Relaxed structures: HfNbSe4

Hydrostatic pressure was applied to HfNbSe4. The atoms and the lattice relaxed at each pressure.

HfNbSe4 (P2/m), relaxed in r2SCAN+D3(BJ) (VASP):
{"group": "P2/m", "cell": {"a": 6.196, "b": 3.6, "c": 6.267, "beta": 90.17}, "sites": [["Hf", "1a", 0, 0, 0], ["Nb", "1f", 0, 0.5, 0.5], ["Se", "2m", 0.2582, 0, 0.3377], ["Se", "2n", 0.2596, 0.5, 0.8287]]}

HfNbSe4 (P2/m), at 1 GPa, relaxed in r2SCAN+D3(BJ) (VASP):
{"group": "P2/m", "cell": {"a": 6.093, "b": 3.584, "c": 6.236, "beta": 90.15}, "sites": [["Hf", "1a", 0, 0, 0], ["Nb", "1f", 0, 0.5, 0.5], ["Se", "2m", 0.2629, 0, 0.3377], ["Se", "2n", 0.2644, 0.5, 0.8287]]}

HfNbSe4 (P2/m), at 1 GPa, relaxed in PBE+D3(BJ) (VASP):
{"group": "P2/m", "cell": {"a": 5.984, "b": 3.536, "c": 6.148, "beta": 90.06}, "sites": [["Hf", "1a", 0, 0, 0], ["Nb", "1f", 0, 0.5, 0.5], ["Se", "2m", 0.2737, 0, 0.3381], ["Se", "2n", 0.2755, 0.5, 0.828]]}

HfNbSe4 (P2/m), at 2 GPa, relaxed in r2SCAN+D3(BJ) (VASP):
{"group": "P2/m", "cell": {"a": 6.018, "b": 3.568, "c": 6.208, "beta": 90.14}, "sites": [["Hf", "1a", 0, 0, 0], ["Nb", "1f", 0, 0.5, 0.5], ["Se", "2m", 0.2666, 0, 0.3376], ["Se", "2n", 0.2681, 0.5, 0.8287]]}

HfNbSe4 (P2/m), at 2 GPa, relaxed in PBE+D3(BJ) (VASP):
{"group": "P2/m", "cell": {"a": 5.925, "b": 3.519, "c": 6.118, "beta": 90.05}, "sites": [["Hf", "1a", 0, 0, 0], ["Nb", "1f", 0, 0.5, 0.5], ["Se", "2m", 0.2769, 0, 0.338], ["Se", "2n", 0.2787, 0.5, 0.8281]]}

HfNbSe4 (P2/m), at 3 GPa, relaxed in r2SCAN+D3(BJ) (VASP):
{"group": "P2/m", "cell": {"a": 5.957, "b": 3.553, "c": 6.181, "beta": 90.12}, "sites": [["Hf", "1a", 0, 0, 0], ["Nb", "1f", 0, 0.5, 0.5], ["Se", "2m", 0.2697, 0, 0.3376], ["Se", "2n", 0.2712, 0.5, 0.8287]]}

HfNbSe4 (P2/m), at 3 GPa, relaxed in PBE+D3(BJ) (VASP):
{"group": "P2/m", "cell": {"a": 5.876, "b": 3.504, "c": 6.09, "beta": 90.05}, "sites": [["Hf", "1a", 0, 0, 0], ["Nb", "1f", 0, 0.5, 0.5], ["Se", "2m", 0.2796, 0, 0.338], ["Se", "2n", 0.2814, 0.5, 0.8282]]}

HfNbSe4 (P2/m), at 4 GPa, relaxed in r2SCAN+D3(BJ) (VASP):
{"group": "P2/m", "cell": {"a": 5.907, "b": 3.539, "c": 6.156, "beta": 90.12}, "sites": [["Hf", "1a", 0, 0, 0], ["Nb", "1f", 0, 0.5, 0.5], ["Se", "2m", 0.2723, 0, 0.3376], ["Se", "2n", 0.2738, 0.5, 0.8287]]}

HfNbSe4 (P2/m), at 4 GPa, relaxed in PBE+D3(BJ) (VASP):
{"group": "P2/m", "cell": {"a": 5.835, "b": 3.489, "c": 6.063, "beta": 90.05}, "sites": [["Hf", "1a", 0, 0, 0], ["Nb", "1f", 0, 0.5, 0.5], ["Se", "2m", 0.282, 0, 0.338], ["Se", "2n", 0.2838, 0.5, 0.8282]]}
